Relaxed structures: Nb2MoO8

In Nb2MoO8, one Nb atom in 6 (site 2 of 2) was replaced by Zr or Sn. All runs used one cell of 33 atoms, in which the atoms and the lattice relaxed.

Nb2MoO8 (P1), relaxed in PBEsol:
33
Lattice="3.8553 3.9482 -0.0011 7.6789 -3.9601 0.0022 -1.9117 3.8881 -10.0963" pbc="T T T"
Nb 5.758 -0.055 -10.089
O 1.911 2.115 -10.081
O 5.756 2.111 -10.081
Nb 1.924 3.901 -10.091
Nb 5.769 3.897 -10.091
O 1.922 6.067 -10.083
O 0.002 4.128 -9.598
O 3.847 4.124 -9.598
O 7.692 4.12 -9.598
O 5.759 0.22 -7.941
O 1.925 4.177 -7.943
O 5.769 4.173 -7.942
O -0.013 2.237 -7.463
O 3.832 2.233 -7.463
O 7.677 2.229 -7.462
Nb 3.837 0.444 -7.444
Nb 7.681 0.44 -7.443
Nb 3.847 4.396 -7.445
O 3.888 0.25 -5.56
O 7.733 0.246 -5.559
O 3.899 4.202 -5.561
O 2.072 0.337 -3.717
O 5.917 0.333 -3.717
O 9.762 0.329 -3.717
Mo 4.188 0.556 -3.716
Mo 8.033 0.552 -3.715
O 0.205 2.282 -3.718
O 4.05 2.278 -3.718
O 7.894 2.274 -3.717
Mo 4.199 4.508 -3.717
O 3.89 0.242 -1.877
O 7.734 0.238 -1.876
O 3.9 4.194 -1.878

Zr substituting for Nb (site 2 of 2) in Nb2MoO8 (P1), 1 in 6, spin-polarized, relaxed in PBEsol:
33
Lattice="3.8786 3.9117 0.0158 7.7369 -3.9349 0.0517 -1.9873 3.8712 -10.2171" pbc="T T T"
O 1.85 2.129 -10.178
O 1.835 6.051 -10.162
O 5.728 2.118 -10.131
O -0.073 4.099 -9.76
O 3.817 4.102 -9.723
O 7.661 4.11 -9.704
O 1.912 4.129 -8.074
O 5.66 0.225 -8.043
O 5.721 4.148 -8.026
Nb 3.805 0.272 -7.484
O 3.691 2.197 -7.527
Zr -0.066 4.207 -7.534
Nb 3.824 4.189 -7.498
O 3.71 6.045 -7.504
O 7.542 2.284 -7.446
O 3.973 0.314 -5.583
O 3.954 4.152 -5.592
O 7.817 0.239 -5.472
O 2.097 0.327 -3.751
Mo 4.248 4.463 -3.752
O 5.962 0.397 -3.685
O 9.861 0.37 -3.661
Mo 4.237 0.562 -3.728
Mo 8.131 0.57 -3.715
O 0.238 2.278 -3.746
O 4.039 2.288 -3.711
O 7.973 2.303 -3.691
O 7.785 0.226 -1.851
O 3.927 0.272 -1.867
O 3.955 4.174 -1.881
Nb 7.716 -3.848 0.023
Nb 3.867 0.074 0.009
Nb 7.733 0.067 0.007

Zr substituting for Nb (site 2 of 2) in Nb2MoO8 (P1), 1 in 6, spin-polarized, relaxed in r2SCAN (doubtful):
33
Lattice="3.878 4.0096 0.0002 7.7045 -4.0024 0.0161 -1.9265 3.9487 -10.181" pbc="T T T"
O 1.935 6.217 -10.107
O 0.008 4.199 -9.7
O 7.696 4.165 -9.703
O 3.878 4.262 -9.706
O 5.694 0.342 -8.018
O 2.005 4.111 -8.002
O 5.788 4.253 -7.986
O 3.834 2.264 -7.658
O 7.752 2.32 -7.456
Nb 7.715 4.144 -7.47
Zr -0.003 4.28 -7.499
Nb 3.866 4.415 -7.483
O 3.77 6.223 -7.5
O 3.917 0.352 -5.606
O 3.935 4.247 -5.607
O 7.741 0.258 -5.477
O 2.066 0.295 -3.757
O 9.815 0.417 -3.707
O 5.906 0.458 -3.704
Mo 4.187 0.633 -3.722
Mo 8.09 0.659 -3.733
O 0.261 2.293 -3.738
O 3.979 2.337 -3.729
O 7.961 2.375 -3.733
Mo 4.228 4.596 -3.738
O 3.889 0.31 -1.883
O 7.742 0.263 -1.902
O 3.946 4.266 -1.892
Nb 7.685 -3.965 0.001
O 7.674 -1.752 0.011
O 3.882 -1.748 -0.012
Nb 3.873 0.026 -0.008
Nb 7.708 0.028 -0.039

Sn substituting for Nb (site 2 of 2) in Nb2MoO8 (P1), 1 in 6, spin-polarized, relaxed in PBEsol:
33
Lattice="3.8783 3.8905 -0.0074 7.7302 -3.9075 0.0074 -1.9248 3.8488 -10.2172" pbc="T T T"
O 1.918 2.126 -10.183
O 5.787 2.12 -10.173
O 1.911 6.023 -10.185
O 7.732 4.09 -9.751
O -0.001 4.091 -9.74
O 3.877 4.091 -9.75
O 5.736 0.227 -8.07
O 1.999 4.112 -8.075
O 5.805 4.12 -8.057
O 3.854 2.187 -7.565
Sn 0.002 4.152 -7.579
Nb 3.859 0.235 -7.513
O 0.003 2.145 -7.536
O 7.702 2.239 -7.513
Nb 3.883 4.163 -7.52
O 3.949 0.306 -5.611
O 3.928 4.132 -5.617
O 7.808 0.253 -5.548
O 2.073 0.334 -3.772
Mo 4.216 0.546 -3.759
Mo 8.101 0.555 -3.801
O 0.203 2.273 -3.75
Mo 4.224 4.435 -3.777
O 5.94 0.38 -3.724
O 9.834 0.367 -3.717
O 4.022 2.275 -3.733
O 7.936 2.291 -3.747
O 7.783 0.243 -1.898
O 3.904 0.265 -1.892
O 3.96 4.158 -1.9
Nb 7.707 -3.795 -0.017
Nb 3.882 0.102 -0.021
Nb 7.734 0.099 -0.05

Sn substituting for Nb (site 2 of 2) in Nb2MoO8 (P1), 1 in 6, spin-polarized, relaxed in r2SCAN (doubtful):
33
Lattice="3.8745 3.9794 -0.0072 7.6933 -3.9676 0.0054 -1.9068 3.9205 -10.1746" pbc="T T T"
O 5.758 2.187 -10.171
O 1.955 6.17 -10.113
O 7.716 4.14 -9.698
O 0.028 4.181 -9.653
O 3.884 4.238 -9.699
O 5.715 0.343 -7.999
O 2.021 4.102 -7.984
O 5.803 4.222 -7.987
O 3.864 2.248 -7.643
O -0.051 2.235 -7.491
O 7.765 2.273 -7.467
Nb 7.728 4.095 -7.477
Sn 0.02 4.244 -7.539
Nb 3.882 4.402 -7.483
O 3.909 0.333 -5.605
O 3.923 4.223 -5.611
O 7.751 0.274 -5.53
O 2.055 0.315 -3.764
Mo 8.066 0.632 -3.788
O 7.928 2.35 -3.754
O 5.899 0.419 -3.714
O 9.794 0.403 -3.721
Mo 4.181 0.611 -3.73
O 0.229 2.292 -3.743
O 3.992 2.319 -3.734
Mo 4.212 4.563 -3.747
O 3.868 0.3 -1.888
O 7.743 0.272 -1.912
O 3.953 4.239 -1.894
Nb 7.703 0.052 -0.062
Nb 7.668 -3.912 -0.009
O 3.877 -1.734 -0.003
Nb 3.88 0.045 -0.014
